Relaxed structures: Y7In2Se3

Biaxial strain was applied to Y7In2Se3 in the (001) plane. Positive strain is tensile. Indices refer to the conventional cell of the ordered crystal (C2/m). On the hexagonal axes of the simpler crystal in which Y and In aren't told apart, (001) is of the type {0001}. The atoms and the rest of the lattice relaxed, so that the only stress is the imposed one.

Y7In2Se3 (C2/m), -1.5% biaxial strain in the (001) plane, relaxed in r2SCAN (VASP):
{"group": "C2/m", "cell": {"a": 6.565, "b": 11.362, "c": 8.901, "beta": 104.18}, "sites": [["In", "4g", 0, 0.3259, 0], ["Se", "2d", 0, 0.5, 0.5], ["Se", "4h", 0, 0.1598, 0.5], ["Y", "2a", 0, 0, 0], ["Y", "4i", 0.2396, 0.5, 0.279], ["Y", "8j", 0.2277, 0.3255, 0.7087]]}

Y7In2Se3 (C2/m), -1.5% biaxial strain in the (001) plane, relaxed in PBEsol (VASP):
{"group": "C2/m", "cell": {"a": 6.471, "b": 11.194, "c": 8.802, "beta": 104.06}, "sites": [["In", "4g", 0, 0.326, 0], ["Se", "2d", 0, 0.5, 0.5], ["Se", "4h", 0, 0.1593, 0.5], ["Y", "2a", 0, 0, 0], ["Y", "4i", 0.242, 0.5, 0.2821], ["Y", "8j", 0.2267, 0.3256, 0.7063]]}

Y7In2Se3 (C2/m), +1.5% biaxial strain in the (001) plane, relaxed in r2SCAN (VASP):
{"group": "C2/m", "cell": {"a": 6.765, "b": 11.708, "c": 8.687, "beta": 105.08}, "sites": [["In", "4g", 0, 0.3253, 0], ["Se", "2d", 0, 0.5, 0.5], ["Se", "4h", 0, 0.1595, 0.5], ["Y", "2a", 0, 0, 0], ["Y", "4i", 0.2371, 0.5, 0.2782], ["Y", "8j", 0.2272, 0.325, 0.7079]]}

Y7In2Se3 (C2/m), +1.5% biaxial strain in the (001) plane, relaxed in PBEsol (VASP):
{"group": "C2/m", "cell": {"a": 6.668, "b": 11.535, "c": 8.574, "beta": 104.97}, "sites": [["In", "4g", 0, 0.3248, 0], ["Se", "2d", 0, 0.5, 0.5], ["Se", "4h", 0, 0.1585, 0.5], ["Y", "2a", 0, 0, 0], ["Y", "4i", 0.2389, 0.5, 0.281], ["Y", "8j", 0.226, 0.3251, 0.705]]}

Y7In2Se3 (C2/m), +3% biaxial strain in the (001) plane, relaxed in r2SCAN (VASP):
{"group": "C2/m", "cell": {"a": 6.865, "b": 11.881, "c": 8.576, "beta": 105.54}, "sites": [["In", "4g", 0, 0.3253, 0], ["Se", "2d", 0, 0.5, 0.5], ["Se", "4h", 0, 0.1594, 0.5], ["Y", "2a", 0, 0, 0], ["Y", "4i", 0.2359, 0.5, 0.2779], ["Y", "8j", 0.2268, 0.3247, 0.7077]]}

Y7In2Se3 (C2/m), +3% biaxial strain in the (001) plane, relaxed in PBEsol (VASP):
{"group": "C2/m", "cell": {"a": 6.766, "b": 11.705, "c": 8.459, "beta": 105.45}, "sites": [["In", "4g", 0, 0.3246, 0], ["Se", "2d", 0, 0.5, 0.5], ["Se", "4h", 0, 0.1582, 0.5], ["Y", "2a", 0, 0, 0], ["Y", "4i", 0.2376, 0.5, 0.2807], ["Y", "8j", 0.2257, 0.3248, 0.7046]]}

Y7In2Se3 (C2/m), +3% biaxial strain in the (001) plane, other dimensions held, relaxed in r2SCAN (VASP):
{"group": "C2/m", "cell": {"a": 6.865, "b": 11.881, "c": 8.809, "beta": 105.05}, "sites": [["In", "4g", 0, 0.3256, 0], ["Se", "2d", 0, 0.5, 0.5], ["Se", "4h", 0, 0.1602, 0.5], ["Y", "2a", 0, 0, 0], ["Y", "4i", 0.2378, 0.5, 0.2805], ["Y", "8j", 0.2268, 0.3249, 0.7065]]}

Y7In2Se3 (C2/m), +3% biaxial strain in the (001) plane, other dimensions held, relaxed in PBEsol (VASP):
{"group": "C2/m", "cell": {"a": 6.766, "b": 11.705, "c": 8.706, "beta": 104.92}, "sites": [["In", "4g", 0, 0.3248, 0], ["Se", "2d", 0, 0.5, 0.5], ["Se", "4h", 0, 0.1588, 0.5], ["Y", "2a", 0, 0, 0], ["Y", "4i", 0.2395, 0.5, 0.2836], ["Y", "8j", 0.2253, 0.3248, 0.7029]]}
